Relaxed structures: TaWS2Se2

The amount of As in TaWS2Se2 was varied, by putting it in place of one Se atom (next to 3 Ta) in cells of 24 and 12 atoms. In each cell the atoms and the lattice relaxed.

As substituting for Se (next to 3 Ta) in TaWS2Se2 (P3m1), 12.5% As, relaxed in PBE+D3(BJ):
{"group": "P3m1", "cell": {"a": 6.544, "c": 12.442}, "sites": [["As", "1a", 0, 0, 0.3931], ["S", "1a", 0, 0, 0.1087], ["S", "1b", "1/3", "2/3", 0.882], ["S", "3d", 0.3333, 0.1667, 0.8819], ["S", "3d", 0.5021, 0.0043, 0.1154], ["Se", "1b", "1/3", "2/3", 0.6233], ["Se", "3d", 0.0005, 0.5002, 0.3796], ["Se", "3d", 0.3334, 0.1667, 0.6234], ["Ta", "1b", "1/3", "2/3", 0.2396], ["Ta", "3d", 0.3225, 0.1612, 0.2373], ["W", "1a", 0, 0, 0.7599], ["W", "3d", 0.0001, 0.5001, 0.7601]]}

As substituting for Se (next to 3 Ta) in TaWS2Se2 (P3m1), 25% As, relaxed in PBE+D3(BJ):
12
Lattice="3.2325 0 0 -1.6163 2.7994 0 0 0 25.238" pbc="T T T"
S 1.616 0.933 1.305
Ta 0 1.866 2.877
As 1.616 0.933 4.948
Se 0 1.866 7.973
W 1.616 0.933 9.689
S 0 1.866 11.221
S 1.616 0.933 14.089
Ta 0 1.866 15.654
Se 1.616 0.933 17.422
Se 0 1.866 20.429
W 1.616 0.933 22.145
S 0 1.866 23.674
